Relaxed structures: Ge3SSeTe

Superlattices of Ge3SSeTe and Sn3SSeTe were built with (100) interfaces. Each has n planes of Ge and then n of Sn, and n was varied. Indices refer to the conventional cell of the ordered crystal (Imm2). Each stands free: its atoms and lattice relaxed, so the two kinds of layer share one in-plane lattice. The two pure crystals are given unstrained, in the same structure.

Ge3SSeTe (Imm2), unstable to distortion according to a learned potential, relaxed in r2SCAN (our DFT code):
{"group": "Imm2", "cell": {"a": 3.907, "b": 5.752, "c": 12.932}, "sites": [["Ge", "2a", 0, 0, 0.3145], ["Ge", "2a", 0, 0, 0.6634], ["Ge", "2a", 0, 0, 0.972], ["S", "2b", 0, 0.5, 0.3516], ["Se", "2b", 0, 0.5, 0.6832], ["Te", "2b", 0, 0.5, 0.0153]]}

Ge3SSeTe (Imm2), unstable to distortion according to a learned potential, relaxed in PBEsol (our DFT code):
{"group": "Imm2", "cell": {"a": 3.934, "b": 5.653, "c": 12.159}, "sites": [["Ge", "2a", 0, 0, 0.3166], ["Ge", "2a", 0, 0, 0.6726], ["Ge", "2a", 0, 0, 0.9792], ["S", "2b", 0, 0.5, 0.3472], ["Se", "2b", 0, 0.5, 0.6729], ["Te", "2b", 0, 0.5, 0.0115]]}

Ge3SSeTe (Imm2), unstable to distortion according to a learned potential, relaxed in SG4 (VASP) (doubtful: it relaxed to a cell whose proportions differ from the given one's by over 8%):
{"group": "Imm2", "cell": {"a": 3.924, "b": 5.616, "c": 11.967}, "sites": [["Ge", "2a", 0, 0, 0.3176], ["Ge", "2a", 0, 0, 0.6756], ["Ge", "2a", 0, 0, 0.9816], ["S", "2b", 0, 0.5, 0.3459], ["Se", "2b", 0, 0.5, 0.6693], ["Te", "2b", 0, 0.5, 0.01]]}

Ge3SSeTe (Imm2), unstable to distortion according to a learned potential, relaxed in HSE06 (our DFT code):
{"group": "Imm2", "cell": {"a": 3.911, "b": 5.744, "c": 12.765}, "sites": [["Ge", "2a", 0, 0, 0.3147], ["Ge", "2a", 0, 0, 0.6653], ["Ge", "2a", 0, 0, 0.9736], ["S", "2b", 0, 0.5, 0.3508], ["Se", "2b", 0, 0.5, 0.681], ["Te", "2b", 0, 0.5, 0.0146]]}

Sn3Ge3S2Se2Te2 (Pmm2), 1 + 1 superlattice, unstable to distortion according to a learned potential, relaxed in PBEsol (our DFT code):
{"group": "Pmm2", "cell": {"a": 4.061, "b": 5.871, "c": 12.634}, "sites": [["Ge", "1d", 0.5, 0.5, 0.1847], ["Ge", "1d", 0.5, 0.5, 0.5265], ["Ge", "1d", 0.5, 0.5, 0.8333], ["S", "1b", 0, 0.5, 0.6498], ["S", "1c", 0.5, 0, 0.1591], ["Se", "1b", 0, 0.5, 0.32], ["Se", "1c", 0.5, 0, 0.8374], ["Sn", "1a", 0, 0, 0.0115], ["Sn", "1a", 0, 0, 0.3191], ["Sn", "1a", 0, 0, 0.6795], ["Te", "1b", 0, 0.5, 0.9856], ["Te", "1c", 0.5, 0, 0.4936]]}

Sn3Ge3S2Se2Te2 (Pmm2), 1 + 1 superlattice, unstable to distortion according to a learned potential, relaxed in SG4 (VASP):
{"group": "Pmm2", "cell": {"a": 4.047, "b": 5.838, "c": 12.496}, "sites": [["Ge", "1d", 0.5, 0.5, 0.1849], ["Ge", "1d", 0.5, 0.5, 0.5245], ["Ge", "1d", 0.5, 0.5, 0.8313], ["S", "1b", 0, 0.5, 0.6504], ["S", "1c", 0.5, 0, 0.1595], ["Se", "1b", 0, 0.5, 0.3238], ["Se", "1c", 0.5, 0, 0.8387], ["Sn", "1a", 0, 0, 0.0102], ["Sn", "1a", 0, 0, 0.3172], ["Sn", "1a", 0, 0, 0.6786], ["Te", "1b", 0, 0.5, 0.9872], ["Te", "1c", 0.5, 0, 0.4938]]}

Sn3Ge3S2Se2Te2 (Pmm2), 1 + 1 superlattice, unstable to distortion according to a learned potential, relaxed in HSE06 (our DFT code):
{"group": "Pmm2", "cell": {"a": 4.054, "b": 5.939, "c": 13.234}, "sites": [["Ge", "1d", 0.5, 0.5, 0.1832], ["Ge", "1d", 0.5, 0.5, 0.5322], ["Ge", "1d", 0.5, 0.5, 0.8389], ["S", "1b", 0, 0.5, 0.6473], ["S", "1c", 0.5, 0, 0.1553], ["Se", "1b", 0, 0.5, 0.3084], ["Se", "1c", 0.5, 0, 0.831], ["Sn", "1a", 0, 0, 0.0197], ["Sn", "1a", 0, 0, 0.3268], ["Sn", "1a", 0, 0, 0.6846], ["Te", "1b", 0, 0.5, 0.9815], ["Te", "1c", 0.5, 0, 0.4911]]}

Sn3Ge3S2Se2Te2 (Pmn21), 2 + 2 superlattice, unstable to distortion according to a learned potential, relaxed in PBEsol (our DFT code):
{"group": "Pmn2_1", "cell": {"a": 5.814, "b": 8.26, "c": 12.426}, "sites": [["Ge", "2a", 0, 0.1188, 0.6774], ["Ge", "2a", 0, 0.12, 0.3142], ["Ge", "2a", 0, 0.1215, 0.9791], ["S", "2a", 0, 0.3559, 0.846], ["S", "2a", 0, 0.8928, 0.8425], ["Se", "2a", 0, 0.3633, 0.169], ["Se", "2a", 0, 0.8859, 0.1709], ["Sn", "2a", 0, 0.6235, 0.9852], ["Sn", "2a", 0, 0.6273, 0.3219], ["Sn", "2a", 0, 0.6286, 0.6757], ["Te", "2a", 0, 0.3608, 0.5106], ["Te", "2a", 0, 0.888, 0.5075]]}

Sn3Ge3S2Se2Te2 (Pmn21), 2 + 2 superlattice, unstable to distortion according to a learned potential, relaxed in SG4 (VASP) (doubtful: it relaxed to a cell whose proportions differ from the given one's by over 8%):
{"group": "Pmn2_1", "cell": {"a": 5.781, "b": 8.258, "c": 12.209}, "sites": [["Ge", "2a", 0, 0.118, 0.3166], ["Ge", "2a", 0, 0.1187, 0.6863], ["Ge", "2a", 0, 0.122, 0.9855], ["S", "2a", 0, 0.3519, 0.8424], ["S", "2a", 0, 0.8951, 0.8391], ["Se", "2a", 0, 0.3613, 0.1616], ["Se", "2a", 0, 0.8862, 0.1656], ["Sn", "2a", 0, 0.6199, 0.9888], ["Sn", "2a", 0, 0.6271, 0.6788], ["Sn", "2a", 0, 0.6272, 0.3237], ["Te", "2a", 0, 0.359, 0.5067], ["Te", "2a", 0, 0.8886, 0.5048]]}

Sn3Ge3S2Se2Te2 (Pmn21), 2 + 2 superlattice, unstable to distortion according to a learned potential, relaxed in HSE06 (our DFT code):
{"group": "Pmn2_1", "cell": {"a": 5.951, "b": 8.162, "c": 13.048}, "sites": [["Ge", "2a", 0, 0.1195, 0.6644], ["Ge", "2a", 0, 0.1197, 0.3093], ["Ge", "2a", 0, 0.1209, 0.9705], ["S", "2a", 0, 0.3583, 0.8515], ["S", "2a", 0, 0.8886, 0.8471], ["Se", "2a", 0, 0.3621, 0.1799], ["Se", "2a", 0, 0.8845, 0.1768], ["Sn", "2a", 0, 0.6286, 0.9793], ["Sn", "2a", 0, 0.6304, 0.32], ["Sn", "2a", 0, 0.6305, 0.6724], ["Te", "2a", 0, 0.3635, 0.5169], ["Te", "2a", 0, 0.8837, 0.5119]]}

Sn3SSeTe (Imm2), unstable to distortion according to a learned potential, relaxed in r2SCAN (our DFT code):
{"group": "Imm2", "cell": {"a": 4.247, "b": 6.123, "c": 13.228}, "sites": [["S", "2b", 0, 0.5, 0.3476], ["Se", "2b", 0, 0.5, 0.6739], ["Sn", "2a", 0, 0, 0.3164], ["Sn", "2a", 0, 0, 0.6714], ["Sn", "2a", 0, 0, 0.9797], ["Te", "2b", 0, 0.5, 0.011]]}

Sn3SSeTe (Imm2), unstable to distortion according to a learned potential, relaxed in PBEsol (our DFT code):
{"group": "Imm2", "cell": {"a": 4.229, "b": 6.032, "c": 12.69}, "sites": [["S", "2b", 0, 0.5, 0.3391], ["Se", "2b", 0, 0.5, 0.6618], ["Sn", "2a", 0, 0, 0.3219], ["Sn", "2a", 0, 0, 0.6821], ["Sn", "2a", 0, 0, 0.9906], ["Te", "2b", 0, 0.5, 0.0045]]}

Sn3SSeTe (Imm2), unstable to distortion according to a learned potential, relaxed in SG4 (VASP):
{"group": "Imm2", "cell": {"a": 4.211, "b": 6.005, "c": 12.626}, "sites": [["S", "2b", 0, 0.5, 0.338], ["Se", "2b", 0, 0.5, 0.6597], ["Sn", "2a", 0, 0, 0.3227], ["Sn", "2a", 0, 0, 0.684], ["Sn", "2a", 0, 0, 0.992], ["Te", "2b", 0, 0.5, 0.0036]]}

Sn3SSeTe (Imm2), unstable to distortion according to a learned potential, relaxed in HSE06 (our DFT code):
{"group": "Imm2", "cell": {"a": 4.243, "b": 6.118, "c": 13.18}, "sites": [["S", "2b", 0, 0.5, 0.3467], ["Se", "2b", 0, 0.5, 0.6732], ["Sn", "2a", 0, 0, 0.3167], ["Sn", "2a", 0, 0, 0.6723], ["Sn", "2a", 0, 0, 0.9801], ["Te", "2b", 0, 0.5, 0.011]]}
